Relaxed structures: Cu3AsS4

In Cu3AsS4, one As atom in 4 was replaced by Si or P. All runs used one cell of 32 atoms, in which the atoms and the lattice relaxed.

Si substituting for As in Cu3AsS4 (Pmn21), 1 in 4, relaxed in PBE (GPAW):
32
Lattice="0 6.4725 6.1949 0 -6.4669 6.189 7.4318 0.0028 6.1919" pbc="T T T"
Cu 0.011 1.033 3.068
S 1.94 2.133 3.818
Cu 3.716 -1.033 6.145
Cu 1.864 2.125 6.13
Cu 1.863 -4.345 6.165
As 0.001 -1.092 6.173
S 1.87 -2.184 6.949
S 5.562 -2.184 6.949
S 0.006 1.051 6.966
S 3.716 1.112 6.99
S 1.86 4.278 6.954
Cu 1.891 -2.143 9.24
Cu 5.54 -2.143 9.24
Cu 1.861 4.369 9.246
Cu 5.571 4.369 9.246
Si 3.716 -5.363 9.281
As 3.716 1.109 9.286
S 5.491 -4.334 10.007
S 3.716 5.539 10.026
S 0.016 -1.117 10.074
S 7.415 -1.117 10.074
S 3.716 -1.028 10.088
S 1.852 2.198 10.056
S 5.58 2.198 10.056
Cu 5.567 -4.342 12.319
Cu 3.716 -1.021 12.396
Cu 5.568 2.127 12.359
As 7.431 5.381 12.368
S 5.571 -2.189 13.143
S 7.426 -5.416 13.155
S 3.716 1.124 13.3
Cu 7.421 1.039 15.452

P substituting for As in Cu3AsS4 (Pmn21), 1 in 4, relaxed in PBE (GPAW):
32
Lattice="0 6.467 6.177 0 -6.4678 6.1778 7.4418 -0.0004 6.1774" pbc="T T T"
S 1.977 2.114 3.789
Cu 3.721 -1.01 6.132
Cu 1.868 2.113 6.103
Cu 1.861 -4.349 6.166
As 0.002 5.364 6.163
S 1.883 -2.177 6.92
S 5.559 -2.177 6.92
S 0.011 1.037 6.94
S 1.865 4.264 6.924
S 3.721 1.123 6.99
Cu 1.904 -2.142 9.207
Cu 5.537 -2.142 9.207
Cu 0.007 1.021 9.242
Cu 7.434 1.021 9.242
Cu 1.859 4.359 9.212
Cu 5.583 4.359 9.212
P 3.721 -5.365 9.266
As 3.721 1.105 9.269
S 5.465 -4.354 9.967
S 1.865 2.204 10.045
S 5.577 2.204 10.045
S 3.721 5.581 9.982
S 0.023 -1.136 10.055
S 7.419 -1.136 10.055
S 3.721 -1.017 10.082
Cu 5.573 -4.355 12.281
As 7.44 -1.104 12.341
Cu 5.581 2.118 12.343
Cu 3.721 -1.026 12.384
S 7.431 -5.431 13.118
S 5.577 -2.204 13.102
S 3.721 1.117 13.317
